Relaxed structures: NaOH

In NaOH, one Na atom in 8 was replaced by Li or Mg. All runs used one cell of 24 atoms, in which the atoms and the lattice relaxed.

Mg substituting for Na in NaOH (P21/m), 1 in 8, spin-polarized, relaxed in r2SCAN (VASP):
24
Lattice="-6.2333 -3.3072 3.658 6.2333 -3.3072 -3.658 8.1854 0 2.6532" pbc="T T T"
Na 8.01 -4.111 -1.59
O 5.716 -4.302 -1.072
H 4.821 -4.182 -0.717
H 9.576 -2.48 -0.399
O 8.667 -2.48 -0.063
H 2.444 -5.788 0.104
H 2.106 -2.48 0.213
O 1.52 -5.788 0.392
O 1.184 -2.48 0.497
Na 6.488 -2.48 0.55
Na -0.658 -5.788 1.069
Mg -0.679 -2.48 1.079
Na 8.956 -4.155 1.528
Na 8.956 -0.806 1.528
Na 1.776 -4.157 2.068
O 6.778 -3.967 2.393
O 6.778 -0.994 2.393
H 5.836 -4.066 2.6
O -0.518 -3.966 2.586
H 5.836 -0.895 2.6
H -1.413 -4.086 2.941
H 3.357 -2.48 3.317
O 2.417 -2.48 3.553
Na 0.272 -2.48 4.268

Mg substituting for Na in NaOH (P21/m), 1 in 8, spin-polarized, relaxed in PBEsol (VASP):
24
Lattice="-6.2689 -3.3262 3.6815 6.2689 -3.3262 -3.6815 8.227 0 2.6616" pbc="T T T"
Na 8.053 -4.132 -1.601
O 5.742 -4.328 -1.084
H 4.832 -4.22 -0.735
H 9.643 -2.495 -0.408
O 8.725 -2.495 -0.071
H 2.457 -5.821 0.107
H 2.123 -2.495 0.211
O 1.524 -5.821 0.397
O 1.192 -2.495 0.5
Na 6.523 -2.495 0.553
Na -0.673 -5.821 1.075
Mg -0.681 -2.495 1.082
Na 9.012 -4.182 1.526
Na 1.784 -4.183 2.08
O 6.806 -3.983 2.406
O 6.806 -1.006 2.406
H 5.855 -4.078 2.623
O -0.527 -3.987 2.597
H 5.855 -0.911 2.623
H -1.436 -4.096 2.946
H 3.392 -2.495 3.334
O 2.441 -2.495 3.564
Na 0.267 -2.495 4.285
Na 2.743 -4.133 5.207
